Computed properties of In3P2Sb (I4/mmm)

The starting structure is that of InP (Fm-3m), with 1/3 of the P replaced by Sb in one ordered arrangement.

How was it computed?
The geometry is from r2SCAN (our DFT code, 500 eV cutoff) under symmetry constraints. Values from the hybrid HSE06 (our DFT code), PBEsol (our DFT code) and the machine-learned potential MACE-MPA-0 follow a separate relaxation.

Computing times, on virtual CPUs of a shared AMD EPYC server
Method | k-points | One run
r2SCAN (our DFT code) | 9×9×9 | 56 s on 1 CPU
r2SCAN (VASP) | 9×9×9 | not given
PBEsol (our DFT code) | 9×9×9 | 34 s on 1 CPU
r2SCAN-L (VASP) | 9×9×9 | not given
r2SCAN+SOC (our DFT code) | 9×9×9 | 67 s on 2 CPUs
HSE06 (our DFT code) | 7×7×7 | 40 s on 6 CPUs
HISS (our DFT code) | 7×7×7 | 40 s on 6 CPUs
MACE-MPA-0 | n/a | under 1 s on 1 CPU
One run is the wall time to compute the 6-atom cell from scratch, at fixed geometry with those k-points, plus any analysis of its bands, orbitals and charges, which differs between methods.

A machine-learned potential finds that this structure, once disturbed, distorts and gains at least 243 meV per atom. The formation energy's elemental references include orthorhombic P. HSE06 tends to make a metal's bands too wide and its moments too large, so a GGA is often nearer to measurement. The density of states is a broadened average over interpolated bands, and can be 20% or more from the value at the Fermi level itself.

Where are the atoms?
The crystal is tetragonal, I4/mmm (No. 139), with a = 4.060 Å, c = 17.034 Å. Its sites are P 4e (0, 0, 0.1674); In 4e (0, 0, 0.3237), 2a (0, 0, 0); Sb 2b (0, 0, 1/2).

What does the calculation predict?
Property | r2SCAN | HSE06 | PBEsol | MACE-MPA-0
Formation energy (eV/atom) | −0.013 | 0.057 | 0.048 | 0.063
Volume per atom (Å³) | 23.40 | 23.17 | 22.85 | 23.73
Bulk modulus (GPa) | n/a | 72 | 71 | 62
Density of states at E_F (states/eV per atom) | 0.49 | 0.40 | 0.51 | n/a
Highest phonon at Γ (cm⁻¹) | n/a | n/a | 243 | 226

It has no band gap in r2SCAN, and the states at the Fermi level are mainly P p and Sb p. It has none in HSE06 or HISS either. Local-orbital vdW-DF2 in the program SIESTA disagrees on the volume per atom, giving 27.88 Å³.

What is known of its stability?
At 0 K, PBEsol finds no imaginary vibration at the zone centre, though HSE06 finds a vibration that is very soft or unstable.